Li2Ge2Te3 (C2/m)

This crystal was modelled from Li2Sn2Se3 (C2/m) by replacing Sn by Ge, then replacing Se by Te.

The geometry is from HSE06 (VASP, 520 eV cutoff) under symmetry constraints. Single-point runs followed with TASK (VASP). Values from r2SCAN (VASP) and the machine-learned potential PET-MAD-S 1.6 follow a separate relaxation.

Computing times, on virtual CPUs of a shared Intel Xeon server
Method | k-points | One run
HSE06 (VASP) | 3×3×2 | not given
r2SCAN (VASP) | 7×7×5 | not given
TASK (VASP) | 7×7×5 | not given
MS2 (GPAW) | 7×7×5 | 4.2 min on 8 CPUs
PET-MAD-S 1.6 | n/a | under 1 s on 1 CPU
One run is the wall time to compute the 7-atom cell from scratch, at fixed geometry with those k-points, plus any analysis of its bands, orbitals and charges, which differs between methods. Semilocal runs correct the energies, forces and stresses of HSE06 (VASP) for a coarse k-mesh, and a single run's time leaves them out.

Spin-orbit coupling is left out of the properties listed below, though the crystal holds Te. Optical values are for the mean permittivity over polarisations, from direct transitions, broadened by 0.1 eV or more, and lack excitons, local fields and phonons. They have a k-mesh of their own (12×12×8), which can leave them a few per cent off. For HSE06 they come from its own bands, often on a coarser mesh. The onset of absorption is not the band gap. In tests on known crystals, it was typically 23% too low in PBEsol and 8% too low in r2SCAN, but 9% too high with the hybrid HSE06. In tests on known crystals, the index and extinction at 193 nm were typically 0.1 off, and at times 0.6. A method whose gap is too narrow can find absorption in a crystal that is really transparent at that wavelength. TASK is a meta-GGA for band gaps, whose exchange depends strongly on the kinetic energy density, with LDA correlation. The HSE06 k-mesh is coarse, which can put its gap about 0.1 eV off.

Property | Method and value
Band gap (eV) | HSE06 gives 1.21, r2SCAN gives 0.85, TASK gives 0.99
Formation energy (eV/atom) | HSE06 gives −0.437, r2SCAN gives −0.434, PET-MAD-S 1.6 gives −0.439
Volume per atom (Å³) | HSE06 gives 28.96, r2SCAN gives 28.70, PET-MAD-S 1.6 gives 28.88
Onset of strong absorption (10 per μm), in eV | HSE06 gives 1.55, r2SCAN gives 1.24
Reflectance at 589 nm (%) | HSE06 gives 50.1, r2SCAN gives 51.9
Refractive index at 589 nm | HSE06 gives 4.57, r2SCAN gives 3.58
Extinction coefficient at 193 nm | HSE06 gives 1.95, r2SCAN gives 1.61
Bulk modulus (GPa) | PET-MAD-S 1.6 gives 22

In HSE06 the valence edge is mainly Te p and Ge s; the conduction edge is mainly Ge p.

At 0 K, PET-MAD-S 1.6 finds it unstable, with imaginary vibration at the zone centre (down to 66i cm⁻¹).

The crystal is monoclinic (C2/m). Its primitive cell in extended XYZ format, in Å:
7
Lattice="7.5339 -2.1814 -0.2684 7.5339 2.1814 -0.2684 -3.6816 0 6.298" pbc="T T T"
Li 2.688 0 0.195
Li 8.698 0 5.566
Te 0 0 0
Te 0.609 0 4.184
Te 10.777 0 1.578
Ge 3.332 0 4.033
Ge 8.054 0 1.728

Li has 4 Te at 2.69 to 2.81 Å; Ge has 5 Te at 2.73 to 3.09 Å.